Crystal record: TaNbIr4Al6 (I4/mmm)

TaNbIr4Al6 was modelled from NbRh2Al3 (P4/mmm) by replacing 50% of the Nb by Ta in an ordered pattern, then replacing Rh by Ir.

How was it computed?
r2SCAN: meta-GGA DFT, gave the structure
HSE06: hybrid DFT, relaxed for itself
PBEsol: plane-wave DFT, relaxed for itself

Computing times, on virtual CPUs of a shared AMD EPYC server
Method | k-points | One run
r2SCAN | 8×8×8 | 90 s on 1 CPU
PBEsol | 8×8×8 | 62 s on 1 CPU
r2SCAN+rVV10 | 8×8×8 | 42 s on 1 CPU
HSE06 | 8×8×8 | 46 s on 12 CPUs
HISS | 8×8×8 | 1.7 min on 12 CPUs
One run is the wall time to compute the 12-atom cell from scratch, at fixed geometry with those k-points, plus any analysis of its bands, orbitals and charges, which differs between methods.

HSE06 tends to make a metal's bands too wide and its moments too large, so a GGA is often nearer to measurement. The density of states is a broadened average over interpolated bands, and can be 20% or more from the value at the Fermi level itself.

Where are the atoms?
{"space_group": "I4/mmm (No. 139)", "abc_angstrom": [4.164, 4.164, 20.022], "angles": [90, 90, 90], "sites": [["Al", "4d", 0, 0.5, 0.25], ["Al", "8g", 0, 0.5, 0.0974], ["Ta", "2a", 0, 0, 0], ["Nb", "2b", 0, 0, 0.5], ["Ir", "4e", 0, 0, 0.1732], ["Ir", "4e", 0, 0, 0.327]]}

What does the calculation predict?
Property | r2SCAN | HSE06 | PBEsol
Formation energy (eV/atom) | −0.807 | −0.897 | −0.710
Volume per atom (Å³) | 14.46 | 14.37 | 14.35
Bulk modulus (GPa) | n/a | n/a | 207
Density of states within 0.4 eV of E_F (states/eV per atom) | 0.24 | 0.18 | 0.27
Shear modulus (GPa) | n/a | n/a | 113
Debye temperature from elasticity (K) | n/a | n/a | 425

It has no band gap in r2SCAN, and the states at the Fermi level are mainly Ta d, Ir d and Nb d. It has none in HSE06 or HISS either.

What is known of its stability?
At 0 K, r2SCAN finds no imaginary vibration at the zone centre.